Relaxed structures: WSiC2

A uniaxial stress strained WSiC2 along [11-20]. Positive strain is tensile. Indices refer to the conventional cell of the ordered crystal (P3m1). The atoms and the rest of the lattice relaxed, so that the only stress is the imposed one.

WSiC2 (P3m1), -0.5% uniaxial strain along [11-20], relaxed in PBEsol (GPAW):
{"group": "Cm", "cell": {"a": 5.366, "b": 3.078, "c": 11.087, "beta": 90.03}, "sites": [["C", "2a", 0.167, 0.5, 0.5031], ["C", "2a", 0.1675, 0.5, 0.0071], ["C", "2a", 0.3332, 0, 0.2766], ["C", "2a", 0.4995, 0.5, 0.7318], ["Si", "2a", 0.1668, 0.5, 0.6768], ["Si", "2a", 0.3342, 0, 0.4485], ["W", "2a", 0.1655, 0.5, 0.1875], ["W", "2a", 0.4996, 0.5, 0.9205]]}

WSiC2 (P3m1), +0.5% uniaxial strain along [11-20], relaxed in PBEsol (GPAW):
{"group": "Cm", "cell": {"a": 5.351, "b": 3.109, "c": 11.065, "beta": 90.11}, "sites": [["C", "2a", 0.1661, 0.5, 0.2761], ["C", "2a", 0.3336, 0, 0.5028], ["C", "2a", 0.3346, 0, 0.0071], ["C", "2a", 0.5, 0.5, 0.7318], ["Si", "2a", 0.1672, 0.5, 0.4484], ["Si", "2a", 0.3338, 0, 0.677], ["W", "2a", 0.3316, 0, 0.1877], ["W", "2a", 0.4998, 0.5, 0.9211]]}

WSiC2 (P3m1), +1% uniaxial strain along [11-20], relaxed in PBEsol (GPAW):
{"group": "Cm", "cell": {"a": 5.343, "b": 3.125, "c": 11.053, "beta": 90.17}, "sites": [["C", "2a", 0.1664, 0.5, 0.2758], ["C", "2a", 0.3338, 0, 0.5027], ["C", "2a", 0.3351, 0, 0.0072], ["C", "2a", 0.4996, 0.5, 0.7318], ["Si", "2a", 0.168, 0.5, 0.4483], ["Si", "2a", 0.3339, 0, 0.6771], ["W", "2a", 0.3307, 0, 0.1879], ["W", "2a", 0.4991, 0.5, 0.9213]]}

WSiC2 (P3m1), +1% uniaxial strain along [11-20], other dimensions held, relaxed in PBEsol (GPAW):
{"group": "Cm", "cell": {"a": 5.358, "b": 3.125, "c": 11.077, "beta": 90.0}, "sites": [["C", "2a", 0.167, 0.5, 0.2756], ["C", "2a", 0.3336, 0, 0.0072], ["C", "2a", 0.3341, 0, 0.5027], ["C", "2a", 0.4993, 0.5, 0.7319], ["Si", "2a", 0.1682, 0.5, 0.4482], ["Si", "2a", 0.3336, 0, 0.6772], ["W", "2a", 0.332, 0, 0.1878], ["W", "2a", 0.4988, 0.5, 0.9214]]}
